Relaxed structures: CaCoMnGe2

In CaCoMnGe2, every Co atom was replaced by Fe, Ni or Cu. Each began in the structure of CaCoMnGe2, and the atoms and the lattice relaxed within its symmetry.

CaCoMnGe2 (I-4m2), spin-polarized, relaxed in LDA (VASP):
{"group": "I-4m2", "cell": {"a": 3.904, "c": 10.328}, "sites": [["Ca", "2a", 0, 0, 0], ["Co", "2d", 0, 0.5, 0.75], ["Ge", "4e", 0, 0, 0.373], ["Mn", "2c", 0, 0.5, 0.25]]}

CaFeMnGe2 (I-4m2), spin-polarized, relaxed in LDA (VASP):
{"group": "I-4m2", "cell": {"a": 3.861, "c": 10.588}, "sites": [["Ca", "2a", 0, 0, 0], ["Fe", "2d", 0, 0.5, 0.75], ["Ge", "4e", 0, 0, 0.3757], ["Mn", "2c", 0, 0.5, 0.25]]}

CaFeMnGe2 (I-4m2), spin-polarized, relaxed in HSE06 (our DFT code):
{"group": "I-4m2", "cell": {"a": 4.147, "c": 11.136}, "sites": [["Ca", "2a", 0, 0, 0], ["Fe", "2d", 0, 0.5, 0.75], ["Ge", "4e", 0, 0, 0.3862], ["Mn", "2c", 0, 0.5, 0.25]]}

CaNiMnGe2 (I-4m2), spin-polarized, relaxed in PBEsol (our DFT code):
{"group": "I-4m2", "cell": {"a": 3.982, "c": 10.364}, "sites": [["Ca", "2a", 0, 0, 0], ["Ge", "4e", 0, 0, 0.3749], ["Mn", "2c", 0, 0.5, 0.25], ["Ni", "2d", 0, 0.5, 0.75]]}

CaNiMnGe2 (I-4m2), spin-polarized, relaxed in LDA (VASP) (doubtful):
{"group": "I-4m2", "cell": {"a": 3.936, "c": 10.18}, "sites": [["Ca", "2a", 0, 0, 0], ["Ge", "4e", 0, 0, 0.3708], ["Mn", "2c", 0, 0.5, 0.25], ["Ni", "2d", 0, 0.5, 0.75]]}

CaNiMnGe2 (I-4m2), spin-polarized, relaxed in HSE06 (our DFT code):
{"group": "I-4m2", "cell": {"a": 4.105, "c": 10.632}, "sites": [["Ca", "2a", 0, 0, 0], ["Ge", "4e", 0, 0, 0.3814], ["Mn", "2c", 0, 0.5, 0.25], ["Ni", "2d", 0, 0.5, 0.75]]}

CaCuMnGe2 (I-4m2), spin-polarized, relaxed in PBEsol (our DFT code):
{"group": "I-4m2", "cell": {"a": 4.07, "c": 10.385}, "sites": [["Ca", "2a", 0, 0, 0], ["Cu", "2d", 0, 0.5, 0.75], ["Ge", "4e", 0, 0, 0.3775], ["Mn", "2c", 0, 0.5, 0.25]]}

CaCuMnGe2 (I-4m2), spin-polarized, relaxed in LDA (VASP):
{"group": "I-4m2", "cell": {"a": 3.996, "c": 10.33}, "sites": [["Ca", "2a", 0, 0, 0], ["Cu", "2d", 0, 0.5, 0.75], ["Ge", "4e", 0, 0, 0.3758], ["Mn", "2c", 0, 0.5, 0.25]]}

CaCuMnGe2 (I-4m2), spin-polarized, relaxed in HSE06 (our DFT code):
{"group": "I-4m2", "cell": {"a": 4.192, "c": 10.718}, "sites": [["Ca", "2a", 0, 0, 0], ["Cu", "2d", 0, 0.5, 0.75], ["Ge", "4e", 0, 0, 0.3846], ["Mn", "2c", 0, 0.5, 0.25]]}
